Relaxed structures: Y2Rh2Zn

Films of Y2Rh2Zn with (100) faces were cut to different thicknesses. Each has the bulk's composition, and bare surfaces. Indices refer to the conventional cell of the ordered crystal (C2/c). The in-plane lattice was held at the bulk's, and all atoms relaxed.

Y2Rh2Zn (C2/c), relaxed in PBEsol:
{"group": "C2/c", "cell": {"a": 9.953, "b": 5.314, "c": 7.622, "beta": 106.4}, "sites": [["Rh", "8f", 0.133, 0.3566, 0.51], ["Y", "8f", 0.1461, 0.1489, 0.1491], ["Zn", "4e", 0, 0.3509, 0.75]]}

The (100) surface of Y2Rh2Zn (C2/c), 4.8 Å film, relaxed in r2SCAN:
10
Lattice="5.3533 0 0 0 7.6547 0 0 0 15.7913" pbc="T T F"
Y 1.833 1.663 6.453
Y 3.52 5.491 6.453
Rh 4.367 2.821 6.915
Rh 0.987 6.648 6.915
Zn 4.494 0.503 7.896
Zn 0.859 4.33 7.896
Rh 0.987 2.013 8.877
Rh 4.367 5.84 8.877
Y 3.52 3.17 9.338
Y 1.833 6.998 9.338

The (100) surface of Y2Rh2Zn (C2/c), 4.8 Å film, relaxed in PBEsol:
10
Lattice="5.3142 0 0 0 7.6226 0 0 0 15.7913" pbc="T T F"
Y 1.817 1.657 6.46
Y 3.497 5.469 6.46
Rh 4.337 2.824 6.93
Rh 0.977 6.635 6.93
Zn 4.428 0.501 7.896
Zn 0.886 4.312 7.896
Rh 0.977 1.989 8.862
Rh 4.337 5.8 8.862
Y 3.497 3.156 9.332
Y 1.817 6.967 9.332

The (100) surface of Y2Rh2Zn (C2/c), 9.5 Å film, relaxed in r2SCAN:
20
Lattice="5.3533 0 0 0 7.6547 0 0 0 20.5654" pbc="T T F"
Y 1.729 1.658 6.433
Y 3.624 5.486 6.433
Rh 4.335 2.762 6.818
Rh 1.019 6.589 6.818
Zn 4.547 0.462 7.847
Zn 0.807 4.289 7.847
Rh 0.746 2.077 9.133
Rh 4.607 5.905 9.133
Y 3.413 3.161 9.272
Y 1.941 6.989 9.272
Y 4.617 0.262 11.293
Y 0.736 4.089 11.293
Rh 1.931 1.345 11.432
Rh 3.423 5.173 11.432
Zn 3.483 2.961 12.718
Zn 1.87 6.788 12.718
Rh 3.695 0.661 13.747
Rh 1.658 4.489 13.747
Y 0.947 1.765 14.132
Y 4.406 5.592 14.132

The (100) surface of Y2Rh2Zn (C2/c), 9.5 Å film, relaxed in PBEsol:
20
Lattice="5.3142 0 0 0 7.6226 0 0 0 20.5654" pbc="T T F"
Y 1.718 1.635 6.5
Y 3.597 5.446 6.5
Rh 4.31 2.752 6.864
Rh 1.004 6.563 6.864
Zn 4.483 0.453 7.875
Zn 0.831 4.264 7.875
Rh 0.735 2.055 9.144
Rh 4.579 5.866 9.144
Y 3.385 3.139 9.3
Y 1.93 6.951 9.3
Y 4.587 0.269 11.265
Y 0.727 4.08 11.265
Rh 1.922 1.354 11.421
Rh 3.392 5.165 11.421
Zn 3.489 2.956 12.691
Zn 1.826 6.767 12.691
Rh 3.662 0.656 13.702
Rh 1.653 4.468 13.702
Y 0.939 1.773 14.065
Y 4.375 5.585 14.065

The (100) surface of Y2Rh2Zn (C2/c), 14.3 Å film, relaxed in r2SCAN:
30
Lattice="5.3533 0 0 0 7.6547 0 0 0 25.3394" pbc="T T F"
Y 1.73 1.654 6.397
Y 3.624 5.482 6.397
Rh 4.334 2.758 6.775
Rh 1.02 6.585 6.775
Zn 4.546 0.456 7.811
Zn 0.807 4.283 7.811
Rh 0.741 2.07 9.094
Rh 4.612 5.897 9.094
Y 3.42 3.146 9.231
Y 1.933 6.974 9.231
Y 4.56 0.267 11.256
Y 0.793 4.094 11.256
Rh 1.907 1.311 11.375
Rh 3.446 5.139 11.375
Zn 3.457 2.92 12.67
Zn 1.896 6.747 12.67
Rh 3.446 0.701 13.964
Rh 1.907 4.528 13.964
Y 0.793 1.745 14.083
Y 4.56 5.573 14.083
Y 3.42 2.693 16.108
Y 1.933 6.521 16.108
Rh 0.741 3.77 16.245
Rh 4.612 7.597 16.245
Zn 0.807 1.556 17.528
Zn 4.546 5.384 17.528
Rh 4.334 3.082 18.565
Rh 1.02 6.909 18.565
Y 3.624 0.358 18.942
Y 1.73 4.185 18.942

The (100) surface of Y2Rh2Zn (C2/c), 14.3 Å film, relaxed in PBEsol:
30
Lattice="5.3142 0 0 0 7.6226 0 0 0 25.3394" pbc="T T F"
Y 1.715 1.621 6.503
Y 3.599 5.433 6.503
Rh 4.306 2.737 6.86
Rh 1.008 6.549 6.86
Zn 4.481 0.435 7.876
Zn 0.833 4.246 7.876
Rh 0.728 2.036 9.14
Rh 4.586 5.848 9.14
Y 3.391 3.114 9.299
Y 1.923 6.925 9.299
Y 4.529 0.261 11.276
Y 0.785 4.072 11.276
Rh 1.899 1.307 11.393
Rh 3.415 5.118 11.393
Zn 3.451 2.908 12.67
Zn 1.863 6.719 12.67
Rh 3.415 0.697 13.947
Rh 1.899 4.508 13.947
Y 0.785 1.743 14.063
Y 4.529 5.554 14.063
Y 3.391 2.701 16.041
Y 1.923 6.512 16.041
Rh 0.728 3.779 16.199
Rh 4.586 7.59 16.199
Zn 0.833 1.569 17.463
Zn 4.481 5.38 17.463
Rh 4.306 3.078 18.479
Rh 1.008 6.889 18.479
Y 3.599 0.383 18.837
Y 1.715 4.194 18.837

The (100) surface of Y2Rh2Zn (C2/c), 19.1 Å film, relaxed in r2SCAN:
40
Lattice="5.3533 0 0 0 7.6547 0 0 0 30.1134" pbc="T T F"
Y 1.728 1.659 6.356
Y 3.626 5.486 6.356
Rh 4.333 2.763 6.735
Rh 1.02 6.59 6.735
Zn 4.545 0.461 7.771
Zn 0.808 4.289 7.771
Rh 0.739 2.077 9.057
Rh 4.614 5.905 9.057
Y 3.418 3.152 9.191
Y 1.935 6.979 9.191
Y 4.564 0.274 11.215
Y 0.789 4.101 11.215
Rh 1.903 1.316 11.336
Rh 3.45 5.143 11.336
Zn 3.45 2.926 12.628
Zn 1.903 6.754 12.628
Rh 3.452 0.717 13.924
Rh 1.901 4.544 13.924
Y 0.8 1.734 14.044
Y 4.553 5.561 14.044
Y 3.477 2.695 16.069
Y 1.877 6.523 16.069
Rh 0.776 3.712 16.19
Rh 4.578 7.539 16.19
Zn 0.774 1.503 17.486
Zn 4.58 5.33 17.486
Rh 4.58 3.113 18.778
Rh 0.773 6.941 18.778
Y 3.466 0.328 18.898
Y 1.888 4.155 18.898
Y 0.741 1.277 20.922
Y 4.612 5.105 20.922
Rh 3.416 2.352 21.057
Rh 1.937 6.179 21.057
Zn 3.485 0.14 22.342
Zn 1.868 3.968 22.342
Rh 1.656 1.667 23.378
Rh 3.697 5.494 23.378
Y 4.404 2.77 23.757
Y 0.949 6.598 23.757

The (100) surface of Y2Rh2Zn (C2/c), 19.1 Å film, relaxed in PBEsol:
40
Lattice="5.3142 0 0 0 7.6226 0 0 0 30.1134" pbc="T T F"
Y 1.713 1.615 6.501
Y 3.601 5.426 6.501
Rh 4.305 2.731 6.857
Rh 1.009 6.542 6.857
Zn 4.481 0.43 7.874
Zn 0.833 4.241 7.874
Rh 0.726 2.034 9.141
Rh 4.589 5.845 9.141
Y 3.39 3.108 9.297
Y 1.924 6.92 9.297
Y 4.532 0.257 11.275
Y 0.782 4.068 11.275
Rh 1.895 1.302 11.391
Rh 3.42 5.113 11.391
Zn 3.445 2.904 12.666
Zn 1.869 6.715 12.666
Rh 3.418 0.703 13.942
Rh 1.896 4.515 13.942
Y 0.791 1.722 14.063
Y 4.524 5.533 14.063
Y 3.448 2.689 16.05
Y 1.867 6.5 16.05
Rh 0.761 3.707 16.172
Rh 4.554 7.519 16.172
Zn 0.788 1.507 17.447
Zn 4.526 5.318 17.447
Rh 4.552 3.109 18.722
Rh 0.763 6.92 18.722
Y 3.439 0.342 18.839
Y 1.875 4.154 18.839
Y 0.733 1.302 20.816
Y 4.581 5.113 20.816
Rh 3.383 2.377 20.973
Rh 1.931 6.188 20.973
Zn 3.49 0.17 22.239
Zn 1.824 3.981 22.239
Rh 1.648 1.68 23.256
Rh 3.666 5.491 23.256
Y 4.37 2.796 23.612
Y 0.944 6.607 23.612
